Relaxed structures: Ag3Zn4Al4

One point defect at a time was put into Ag3Zn4Al4: Zn-on-Al antisite (next to 4 Ag, 3 Al and 5 Zn); Ag vacancy (next to 2 Ag, 5 Al and 5 Zn); H interstitial. The perfect cell has 33 atoms. Its lattice was held, and the atoms relaxed.

Ag3Zn4Al4 (P-1), relaxed in r2SCAN+rVV10:
{"group": "P-1", "cell": {"a": 4.949, "b": 6.22, "c": 6.32, "alpha": 109.85, "beta": 105.21, "gamma": 98.23}, "sites": [["Ag", "1a", 0, 0, 0], ["Ag", "2i", 0.1017, 0.8099, 0.3708], ["Al", "2i", 0.2744, 0.451, 0.087], ["Al", "2i", 0.3604, 0.2715, 0.4545], ["Zn", "2i", 0.1933, 0.6399, 0.732], ["Zn", "2i", 0.4581, 0.0941, 0.8247]]}

A neutral Zn-on-Al antisite (next to 4 Ag, 3 Al and 5 Zn) in Ag3Zn4Al4 (P-1), 33-atom cell, relaxed in r2SCAN:
33
Lattice="-2.4644 3.6683 5.705 -4.1561 -6.145 -0.0546 8.2895 -2.6098 5.5082" pbc="T T T"
Ag -0.001 -0.003 0.002
Zn -0.886 -4.626 1.456
Ag 0.061 -2.109 2.048
Zn -3.329 -5.574 2.5
Al 2.499 -3.09 3.005
Al -2.464 -3.048 3.048
Ag -0.893 -6.603 3.454
Ag -1.699 -0.408 3.551
Zn 0.041 -4.083 4.053
Zn -4.918 -4.048 4.099
Zn 5.806 -1.558 4.559
Zn 0.842 -1.51 4.6
Zn -4.133 -1.473 4.659
Al 2.463 -5.132 5.043
Al 1.638 1.067 5.107
Al -3.314 1.104 5.181
Ag 3.324 -2.575 5.562
Ag -1.654 -2.516 5.605
Al 0.009 -6.151 6.018
Al 4.99 -6.204 5.981
Al -0.79 0.042 6.121
Zn 5.812 -3.622 6.506
Zn 0.826 -3.575 6.552
Zn 0.003 2.621 6.664
Zn 6.6 -1.053 7.062
Zn 1.621 -0.998 7.099
Ag 3.376 -4.686 7.612
Ag 2.549 1.512 7.699
Al 4.137 -2.036 8.108
Al -0.838 -1.998 8.164
Al 0.854 -5.612 8.599
Ag 1.618 -2.974 9.109
Zn 2.555 -0.463 9.71

A neutral Zn-on-Al antisite (next to 4 Ag, 3 Al and 5 Zn) in Ag3Zn4Al4 (P-1), 33-atom cell, relaxed in PBEsol:
33
Lattice="-2.4716 3.64 5.6654 -4.1465 -6.1101 -0.0367 8.2822 -2.6187 5.475" pbc="T T T"
Zn -0.885 -4.611 1.467
Ag 0.063 -2.107 2.037
Zn -3.331 -5.568 2.508
Al 2.509 -3.067 2.988
Al -2.451 -3.018 3.034
Ag -0.893 -6.574 3.454
Ag -1.699 -0.409 3.535
Zn 0.039 -4.067 4.035
Zn -4.911 -4.029 4.079
Zn 5.802 -1.578 4.538
Zn -4.131 -1.483 4.641
Zn 0.837 -1.518 4.576
Al -2.513 -5.052 5.043
Al 2.466 -5.113 5.03
Al -3.315 1.097 5.156
Ag 3.318 -2.577 5.531
Ag -1.658 -2.515 5.581
Ag -2.473 3.632 5.665
Al 4.983 -6.207 5.951
Al 4.154 -0.032 6.029
Al -0.8 0.019 6.083
Zn 0.823 -3.561 6.516
Zn 5.805 -3.617 6.466
Zn -4.16 -3.503 6.58
Zn 6.604 -1.077 7.027
Zn 1.616 -1.015 7.063
Ag 3.378 -4.683 7.571
Ag 2.541 1.482 7.648
Al 4.123 -2.068 8.066
Al -0.855 -2.024 8.128
Al 0.867 -5.587 8.555
Ag 1.607 -2.979 9.063
Zn 2.543 -0.483 9.645

A neutral Zn-on-Al antisite (next to 4 Ag, 3 Al and 5 Zn) in Ag3Zn4Al4 (P-1), 33-atom cell, relaxed in r2SCAN+rVV10:
33
Lattice="-2.4575 3.6732 5.692 -4.1264 -6.1101 -0.0743 8.2624 -2.5989 5.4847" pbc="T T T"
Ag -0.001 -0.003 0.003
Zn -0.873 -4.601 1.437
Ag 0.064 -2.092 2.036
Zn -3.302 -5.541 2.474
Al 2.495 -3.072 2.985
Al -2.447 -3.018 3.024
Ag -0.875 -6.563 3.42
Ag -1.684 -0.393 3.534
Zn 0.049 -4.053 4.026
Zn -4.887 -4.007 4.069
Zn 5.787 -1.554 4.542
Zn 0.844 -1.494 4.579
Zn -4.109 -1.449 4.636
Al 2.465 -5.102 5.011
Al 1.633 1.072 5.092
Al -3.298 1.119 5.163
Ag 3.318 -2.554 5.535
Ag -1.639 -2.486 5.574
Al 4.984 -6.17 5.944
Al 0.025 -6.106 5.977
Al -0.783 0.062 6.098
Zn 5.798 -3.595 6.473
Zn 0.834 -3.538 6.515
Zn -4.124 -3.477 6.57
Zn 6.581 -1.042 7.037
Zn 1.622 -0.979 7.069
Ag 3.373 -4.648 7.573
Ag 2.536 1.523 7.676
Al -0.824 -1.969 8.128
Al 4.131 -2.015 8.075
Al 0.865 -5.561 8.549
Ag 1.624 -2.94 9.066
Zn 2.549 -0.437 9.673

A neutral Ag vacancy (next to 2 Ag, 5 Al and 5 Zn) in Ag3Zn4Al4 (P-1), 33-atom cell, relaxed in r2SCAN:
32
Lattice="-2.4644 3.6683 5.705 -4.1561 -6.145 -0.0546 8.2895 -2.6098 5.5082" pbc="T T T"
Zn -0.9 -4.61 1.44
Ag 0.073 -2.084 2.046
Al -3.353 -5.583 2.493
Al 2.497 -3.097 3.011
Al -2.552 -2.985 3.034
Ag -0.887 -6.604 3.462
Ag -1.73 -0.415 3.553
Zn -0.009 -4.06 4.024
Zn -4.927 -3.991 4.038
Zn 1.677 -7.701 4.508
Zn -4.192 -1.48 4.607
Zn 0.836 -1.511 4.602
Al 2.501 -5.115 5.065
Al 1.662 1.052 5.148
Al -3.321 1.082 5.197
Ag 3.326 -2.588 5.594
Ag -1.645 -2.535 5.636
Al 0.069 -6.162 6.035
Al 4.953 -6.15 5.982
Al -0.796 0.037 6.114
Zn 0.842 -3.601 6.547
Zn 5.773 -3.615 6.522
Zn -4.136 -3.531 6.589
Zn 2.545 -7.04 7.006
Zn 1.615 -1.04 7.113
Ag 2.544 1.468 7.724
Al 4.126 -2.106 8.12
Al -0.83 -2.016 8.198
Al 5.025 0.499 8.66
Ag 1.685 -3.027 9.047
Zn 2.556 -0.47 9.729
Ag 5.818 1.048 11.195

A neutral Ag vacancy (next to 2 Ag, 5 Al and 5 Zn) in Ag3Zn4Al4 (P-1), 33-atom cell, relaxed in PBEsol:
32
Lattice="-2.4716 3.64 5.6654 -4.1465 -6.1101 -0.0367 8.2822 -2.6187 5.475" pbc="T T T"
Zn -0.894 -4.592 1.447
Ag 0.074 -2.083 2.037
Al 0.794 0.527 2.537
Al 2.504 -3.075 2.996
Al -2.549 -2.954 3.022
Ag -0.887 -6.571 3.457
Ag -1.733 -0.418 3.538
Zn -4.924 -3.979 4.022
Zn -0.012 -4.045 4.005
Zn 5.831 -1.576 4.539
Zn -4.2 -1.487 4.592
Zn 0.831 -1.527 4.586
Al 2.511 -5.093 5.071
Al 1.654 1.04 5.121
Al -3.321 1.079 5.168
Ag 3.329 -2.583 5.552
Ag -1.648 -2.535 5.613
Al 0.061 -6.152 6.004
Al 4.949 -6.144 5.957
Al -0.807 0.013 6.075
Zn 0.838 -3.586 6.512
Zn 5.777 -3.601 6.475
Zn -4.138 -3.515 6.557
Zn 2.546 -7.038 6.983
Zn 1.613 -1.055 7.08
Ag 2.534 1.44 7.672
Al 4.108 -2.155 8.073
Al -0.84 -2.043 8.167
Al 0.886 -5.615 8.551
Ag 1.672 -3.027 9.01
Zn 2.555 -0.49 9.657
Ag 5.808 1.012 11.121

A neutral Ag vacancy (next to 2 Ag, 5 Al and 5 Zn) in Ag3Zn4Al4 (P-1), 33-atom cell, relaxed in r2SCAN+rVV10:
32
Lattice="-2.4575 3.6732 5.692 -4.1264 -6.1101 -0.0743 8.2624 -2.5989 5.4847" pbc="T T T"
Zn -0.885 -4.587 1.421
Ag 0.073 -2.071 2.035
Al -3.325 -5.548 2.468
Al 2.494 -3.078 2.992
Al -2.54 -2.953 3.009
Ag -0.869 -6.564 3.427
Ag -1.714 -0.4 3.537
Zn -4.9 -3.951 4.008
Zn -0.001 -4.032 3.999
Zn 1.686 -7.663 4.472
Zn -4.17 -1.456 4.585
Zn 0.839 -1.497 4.584
Al 2.505 -5.084 5.039
Al 1.655 1.06 5.133
Al -3.305 1.098 5.177
Ag 3.322 -2.568 5.566
Ag -1.63 -2.503 5.605
Al 4.946 -6.115 5.944
Al 0.08 -6.117 5.992
Al -0.789 0.057 6.092
Zn 0.851 -3.563 6.511
Zn 5.762 -3.586 6.485
Zn -4.109 -3.486 6.55
Zn 2.548 -7.007 6.963
Zn 1.621 -1.016 7.084
Ag 2.535 1.484 7.7
Al 4.12 -2.089 8.084
Al -0.816 -1.982 8.164
Al 5.016 0.518 8.624
Ag 1.688 -2.992 9.006
Zn 2.555 -0.445 9.687
Ag 5.796 1.064 11.16

A neutral H interstitial in Ag3Zn4Al4 (P-1), 33-atom cell, relaxed in r2SCAN:
34
Lattice="-2.4644 3.6683 5.705 -4.1561 -6.145 -0.0546 8.2895 -2.6098 5.5082" pbc="T T T"
Zn -0.899 -4.679 1.477
Ag -0.001 -2.158 2.075
Al 0.785 0.481 2.574
Al -2.5 -3.08 3.076
Al 2.376 -3.038 3.101
Ag -1.736 -0.439 3.55
Ag 3.181 -0.487 3.563
Zn -4.943 -4.057 4.084
Zn 0.009 -4.127 4.078
Zn 5.814 -1.638 4.587
Zn -4.139 -1.516 4.682
Zn 0.749 -1.536 4.682
Al 2.45 -5.161 5.042
Al 1.609 1.025 5.187
Al -3.356 1.088 5.171
Ag 3.391 -2.648 5.546
Ag -1.665 -2.56 5.641
Ag -2.454 3.627 5.697
Al 4.972 -6.245 5.991
Al 4.183 -0.022 6.073
Al -0.899 0.053 6.088
Zn 5.811 -3.671 6.512
Zn 0.786 -3.593 6.572
Zn -0.019 2.567 6.687
Zn 1.825 -1.108 7.067
Zn 6.599 -1.08 7.051
Ag 3.355 -4.711 7.617
H -0.05 -0.631 7.595
Ag 2.449 1.422 7.761
Al 4.171 -2.09 8.106
Al -0.949 -2.153 8.243
Al 0.832 -5.617 8.584
Ag 1.59 -2.992 9.103
Zn 2.545 -0.53 9.707

A neutral H interstitial in Ag3Zn4Al4 (P-1), 33-atom cell, relaxed in PBEsol:
34
Lattice="-2.4716 3.64 5.6654 -4.1465 -6.1101 -0.0367 8.2822 -2.6187 5.475" pbc="T T T"
Zn -0.891 -4.661 1.484
Ag 0.004 -2.155 2.065
Al 0.772 0.453 2.561
Al -2.487 -3.054 3.061
Al 2.391 -3.003 3.081
Ag 3.174 -0.483 3.54
Ag -1.74 -0.441 3.533
Zn 0.019 -4.11 4.054
Zn -4.941 -4.038 4.067
Zn 5.811 -1.655 4.567
Zn -4.138 -1.527 4.667
Zn 0.746 -1.548 4.661
Al 2.454 -5.139 5.026
Al -3.361 1.081 5.149
Al 1.604 1.013 5.159
Ag 3.386 -2.644 5.52
Ag -1.665 -2.561 5.611
Ag -2.463 3.597 5.659
Al 4.965 -6.241 5.96
Al -0.906 0.034 6.047
Al 4.168 -0.047 6.029
Zn 5.803 -3.664 6.474
Zn 0.785 -3.584 6.535
Zn -0.025 2.552 6.636
Zn 1.808 -1.125 7.043
Zn 6.585 -1.101 7.015
H -0.033 -0.658 7.548
Ag 3.352 -4.713 7.578
Ag 2.442 1.393 7.709
Al 4.15 -2.126 8.069
Al -0.957 -2.181 8.2
Al 0.833 -5.595 8.543
Ag 1.58 -3.004 9.061
Zn 2.529 -0.548 9.645

A neutral H interstitial in Ag3Zn4Al4 (P-1), 33-atom cell, relaxed in r2SCAN+rVV10:
34
Lattice="-2.4575 3.6732 5.692 -4.1264 -6.1101 -0.0743 8.2624 -2.5989 5.4847" pbc="T T T"
Zn -0.882 -4.653 1.457
Ag 0.006 -2.142 2.063
Al 0.782 0.482 2.568
Al -2.482 -3.053 3.053
Al 2.378 -3.02 3.08
Ag 3.173 -0.482 3.548
Ag -1.725 -0.426 3.532
Zn 0.018 -4.097 4.05
Zn -4.916 -4.018 4.054
Zn 5.795 -1.631 4.569
Zn -4.116 -1.491 4.66
Zn 0.756 -1.52 4.662
Al 2.454 -5.129 5.009
Al 1.605 1.033 5.17
Al -3.343 1.103 5.155
Ag 3.38 -2.625 5.523
Ag -1.649 -2.529 5.609
Ag -2.449 3.63 5.686
Al 4.965 -6.211 5.954
Al 4.169 -0.013 6.051
Al -0.892 0.074 6.061
Zn 0.795 -3.557 6.534
Zn 5.795 -3.646 6.479
Zn -0.017 2.579 6.666
Zn 1.823 -1.085 7.04
Zn 6.578 -1.07 7.024
Ag 3.352 -4.674 7.579
H -0.038 -0.605 7.559
Ag 2.443 1.438 7.736
Al 4.159 -2.068 8.075
Al -0.932 -2.116 8.202
Al 4.969 0.54 8.61
Ag 1.596 -2.96 9.06
Zn 2.534 -0.502 9.671
